Relaxed structures: BaSr3Au4Sn4

In BaSr3Au4Sn4, every Sn atom was replaced by Si or Pb. Each began in the structure of BaSr3Au4Sn4, and the atoms and the lattice relaxed within its symmetry.

BaSr3Au4Sn4 (C2/m), relaxed in r2SCAN (VASP):
{"group": "C2/m", "cell": {"a": 19.205, "b": 4.793, "c": 8.256, "beta": 115.09}, "sites": [["Au", "4i", 0.1253, 0, 0.7912], ["Au", "4i", 0.1565, 0.5, 0.3247], ["Ba", "2d", 0, 0.5, 0.5], ["Sn", "4i", 0.1179, 0.5, 0.961], ["Sn", "4i", 0.1518, 0, 0.4825], ["Sr", "2a", 0, 0, 0], ["Sr", "4i", 0.2485, 0, 0.2137]]}

BaSr3Au4Sn4 (C2/m), relaxed in vdW-DF2 (VASP):
{"group": "C2/m", "cell": {"a": 19.872, "b": 4.988, "c": 8.581, "beta": 114.84}, "sites": [["Au", "4i", 0.1285, 0, 0.7984], ["Au", "4i", 0.1503, 0.5, 0.3202], ["Ba", "2d", 0, 0.5, 0.5], ["Sn", "4i", 0.1178, 0.5, 0.9618], ["Sn", "4i", 0.1378, 0, 0.4687], ["Sr", "2a", 0, 0, 0], ["Sr", "4i", 0.2497, 0, 0.2269]]}

BaSr3Au4Sn4 (C2/m), relaxed in LDA (SIESTA) (doubtful: it relaxed to a cell whose proportions differ from the given one's by over 8%):
{"group": "C2/m", "cell": {"a": 17.783, "b": 4.796, "c": 8.303, "beta": 117.58}, "sites": [["Au", "4i", 0.1306, 0, 0.7977], ["Au", "4i", 0.1509, 0.5, 0.3187], ["Ba", "2d", 0, 0.5, 0.5], ["Sn", "4i", 0.121, 0.5, 0.963], ["Sn", "4i", 0.1497, 0, 0.4807], ["Sr", "2a", 0, 0, 0], ["Sr", "4i", 0.2496, 0, 0.2254]]}

BaSr3Au4Si4 (C2/m), relaxed in PBEsol (VASP):
{"group": "C2/m", "cell": {"a": 20.156, "b": 4.273, "c": 7.35, "beta": 111.34}, "sites": [["Au", "4i", 0.1285, 0.5, 0.2948], ["Au", "4i", 0.1291, 0, 0.7981], ["Ba", "2d", 0, 0.5, 0.5], ["Si", "4i", 0.1259, 0.5, 0.9604], ["Si", "4i", 0.1276, 0, 0.4581], ["Sr", "2a", 0, 0, 0], ["Sr", "4i", 0.2495, 0.5, 0.7489]]}

BaSr3Au4Si4 (C2/m), relaxed in vdW-DF2 (VASP):
{"group": "C2/m", "cell": {"a": 20.602, "b": 4.47, "c": 7.751, "beta": 112.08}, "sites": [["Au", "4i", 0.1295, 0.5, 0.2942], ["Au", "4i", 0.1311, 0, 0.8008], ["Ba", "2d", 0, 0.5, 0.5], ["Si", "4i", 0.1248, 0.5, 0.9608], ["Si", "4i", 0.1277, 0, 0.4566], ["Sr", "2a", 0, 0, 0], ["Sr", "4i", 0.2492, 0.5, 0.748]]}

BaSr3Au4Si4 (C2/m), relaxed in LDA (SIESTA):
{"group": "C2/m", "cell": {"a": 19.758, "b": 4.266, "c": 7.357, "beta": 111.83}, "sites": [["Au", "4i", 0.1285, 0.5, 0.2945], ["Au", "4i", 0.1297, 0, 0.7987], ["Ba", "2d", 0, 0.5, 0.5], ["Si", "4i", 0.1257, 0.5, 0.9604], ["Si", "4i", 0.128, 0, 0.4586], ["Sr", "2a", 0, 0, 0], ["Sr", "4i", 0.2496, 0.5, 0.7491]]}

BaSr3Au4Pb4 (C2/m), relaxed in PBEsol (VASP):
{"group": "C2/m", "cell": {"a": 17.892, "b": 4.958, "c": 8.592, "beta": 118.59}, "sites": [["Au", "4i", 0.1351, 0, 0.8024], ["Au", "4i", 0.1469, 0.5, 0.3142], ["Ba", "2d", 0, 0.5, 0.5], ["Pb", "4i", 0.1257, 0.5, 0.965], ["Pb", "4i", 0.146, 0, 0.4771], ["Sr", "2a", 0, 0, 0], ["Sr", "4i", 0.2498, 0, 0.2342]]}

BaSr3Au4Pb4 (C2/m), relaxed in vdW-DF2 (VASP):
{"group": "C2/m", "cell": {"a": 19.521, "b": 5.172, "c": 8.883, "beta": 116.2}, "sites": [["Au", "4i", 0.1259, 0, 0.7945], ["Au", "4i", 0.1631, 0.5, 0.3307], ["Ba", "2d", 0, 0.5, 0.5], ["Pb", "4i", 0.1131, 0.5, 0.9621], ["Pb", "4i", 0.1449, 0, 0.4735], ["Sr", "2a", 0, 0, 0], ["Sr", "4i", 0.2498, 0.5, 0.7852]]}

BaSr3Au4Pb4 (C2/m), relaxed in LDA (SIESTA) (doubtful: it relaxed to a cell whose proportions differ from the given one's by over 8%):
{"group": "C2/m", "cell": {"a": 17.41, "b": 4.953, "c": 8.576, "beta": 119.44}, "sites": [["Au", "4i", 0.1411, 0, 0.8089], ["Au", "4i", 0.1436, 0.5, 0.3099], ["Ba", "2d", 0, 0.5, 0.5], ["Pb", "4i", 0.1327, 0.5, 0.9692], ["Pb", "4i", 0.1405, 0, 0.4722], ["Sr", "2a", 0, 0, 0], ["Sr", "4i", 0.25, 0, 0.245]]}

BaSr3Au4Pb4 (C2/m), held on the lattice of BaSr3Au4Sn4, relaxed in r2SCAN (VASP):
{"group": "C2/m", "cell": {"a": 19.208, "b": 4.793, "c": 8.257, "beta": 115.1}, "sites": [["Au", "4i", 0.1234, 0, 0.7893], ["Au", "4i", 0.1632, 0.5, 0.3282], ["Ba", "2d", 0, 0.5, 0.5], ["Pb", "4i", 0.1132, 0.5, 0.9582], ["Pb", "4i", 0.1515, 0, 0.4813], ["Sr", "2a", 0, 0, 0], ["Sr", "4i", 0.249, 0, 0.2086]]}

BaSr3Au4Pb4 (C2/m), held on the lattice of BaSr3Au4Sn4, relaxed in PBEsol (VASP):
{"group": "C2/m", "cell": {"a": 18.551, "b": 4.78, "c": 8.249, "beta": 116.03}, "sites": [["Au", "4i", 0.1244, 0, 0.7909], ["Au", "4i", 0.1603, 0.5, 0.3262], ["Ba", "2d", 0, 0.5, 0.5], ["Pb", "4i", 0.1125, 0.5, 0.9582], ["Pb", "4i", 0.1509, 0, 0.4811], ["Sr", "2a", 0, 0, 0], ["Sr", "4i", 0.2495, 0, 0.2119]]}

BaSr3Au4Pb4 (C2/m), held on the lattice of BaSr3Au4Sn4, relaxed in vdW-DF2 (VASP):
{"group": "C2/m", "cell": {"a": 19.809, "b": 4.995, "c": 8.591, "beta": 114.94}, "sites": [["Au", "4i", 0.1257, 0, 0.7945], ["Au", "4i", 0.1736, 0.5, 0.3405], ["Ba", "2d", 0, 0.5, 0.5], ["Pb", "4i", 0.112, 0.5, 0.9655], ["Pb", "4i", 0.1366, 0, 0.4605], ["Sr", "2a", 0, 0, 0], ["Sr", "4i", 0.2473, 0.5, 0.7843]]}

BaSr3Au4Pb4 (C2/m), held on the lattice of BaSr3Au4Sn4, relaxed in LDA (SIESTA) (doubtful: it relaxed to a cell whose proportions differ from the given one's by over 8%):
{"group": "C2/m", "cell": {"a": 17.752, "b": 4.799, "c": 8.309, "beta": 117.67}, "sites": [["Au", "4i", 0.1294, 0, 0.7965], ["Au", "4i", 0.1506, 0.5, 0.3177], ["Ba", "2d", 0, 0.5, 0.5], ["Pb", "4i", 0.1151, 0.5, 0.9572], ["Pb", "4i", 0.1482, 0, 0.4794], ["Sr", "2a", 0, 0, 0], ["Sr", "4i", 0.2493, 0, 0.2222]]}
